Relaxed structures: MnFe2Pt2Ni

In MnFe2Pt2Ni, one Fe atom in 16 (site 3 of 3) was replaced by Al or Ag. All runs used one cell of 48 atoms, in which the atoms and the lattice relaxed.

MnFe2Pt2Ni (P4/mmm), spin-polarized, not the ground state, relaxed in r2SCAN:
{"group": "P4/mmm", "cell": {"a": 3.899, "c": 10.623}, "sites": [["Fe", "1a", 0, 0, 0], ["Fe", "1c", 0.5, 0.5, 0], ["Fe", "2h", 0.5, 0.5, 0.3474], ["Mn", "2g", 0, 0, 0.3486], ["Ni", "2e", 0, 0.5, 0.5], ["Pt", "4i", 0, 0.5, 0.1738]]}

MnFe2Pt2Ni (P4/mmm), spin-polarized, not the ground state, relaxed in PBEsol:
{"group": "P4/mmm", "cell": {"a": 3.789, "c": 10.703}, "sites": [["Fe", "1a", 0, 0, 0], ["Fe", "1c", 0.5, 0.5, 0], ["Fe", "2h", 0.5, 0.5, 0.3491], ["Mn", "2g", 0, 0, 0.349], ["Ni", "2e", 0, 0.5, 0.5], ["Pt", "4i", 0, 0.5, 0.1735]]}

Al substituting for Fe (site 3 of 3) in MnFe2Pt2Ni (P4/mmm), 1 in 16, spin-polarized, not the ground state, relaxed in r2SCAN:
{"group": "I4/mmm", "cell": {"a": 7.822, "c": 21.152}, "sites": [["Al", "2a", 0, 0, 0], ["Fe", "2b", 0, 0, 0.5], ["Fe", "4c", 0, 0.5, 0], ["Fe", "8h", 0.2403, 0.2403, 0.5], ["Fe", "16m", 0.2478, 0.2478, 0.1738], ["Mn", "4e", 0, 0, 0.1729], ["Mn", "4e", 0, 0, 0.3246], ["Mn", "8g", 0, 0.5, 0.1739], ["Ni", "16n", 0, 0.2501, 0.2497], ["Pt", "16n", 0, 0.2497, 0.4112], ["Pt", "16n", 0, 0.2502, 0.0842]]}

Al substituting for Fe (site 3 of 3) in MnFe2Pt2Ni (P4/mmm), 1 in 16, spin-polarized, not the ground state, relaxed in PBEsol:
{"group": "I4/mmm", "cell": {"a": 7.599, "c": 21.363}, "sites": [["Al", "2b", 0, 0, 0.5], ["Fe", "2a", 0, 0, 0], ["Fe", "4c", 0, 0.5, 0], ["Fe", "8h", 0.2421, 0.2421, 0], ["Fe", "16m", 0.2488, 0.2488, 0.3252], ["Mn", "4e", 0, 0, 0.1751], ["Mn", "4e", 0, 0, 0.3263], ["Mn", "8g", 0, 0.5, 0.1743], ["Ni", "16n", 0, 0.2499, 0.2501], ["Pt", "16n", 0, 0.2496, 0.0878], ["Pt", "16n", 0, 0.2508, 0.4145]]}

Ag substituting for Fe (site 3 of 3) in MnFe2Pt2Ni (P4/mmm), 1 in 16, spin-polarized, not the ground state, relaxed in r2SCAN:
{"group": "I4/mmm", "cell": {"a": 7.834, "c": 21.232}, "sites": [["Ag", "2b", 0, 0, 0.5], ["Fe", "2a", 0, 0, 0], ["Fe", "4c", 0, 0.5, 0], ["Fe", "8h", 0.2472, 0.2472, 0], ["Fe", "16m", 0.249, 0.249, 0.1742], ["Mn", "4e", 0, 0, 0.1746], ["Mn", "4e", 0, 0, 0.3261], ["Mn", "8g", 0, 0.5, 0.1746], ["Ni", "16n", 0, 0.2495, 0.2503], ["Pt", "16n", 0, 0.2487, 0.0871], ["Pt", "16n", 0, 0.2542, 0.4107]]}

Ag substituting for Fe (site 3 of 3) in MnFe2Pt2Ni (P4/mmm), 1 in 16, spin-polarized, not the ground state, relaxed in PBEsol:
{"group": "I4/mmm", "cell": {"a": 7.599, "c": 21.466}, "sites": [["Ag", "2a", 0, 0, 0], ["Fe", "2b", 0, 0, 0.5], ["Fe", "4c", 0, 0.5, 0], ["Fe", "8h", 0.2454, 0.2454, 0.5], ["Fe", "16m", 0.2489, 0.2489, 0.3248], ["Mn", "4e", 0, 0, 0.1749], ["Mn", "4e", 0, 0, 0.3253], ["Mn", "8g", 0, 0.5, 0.1748], ["Ni", "16n", 0, 0.2498, 0.2499], ["Pt", "16n", 0, 0.2489, 0.4131], ["Pt", "16n", 0, 0.2533, 0.0895]]}
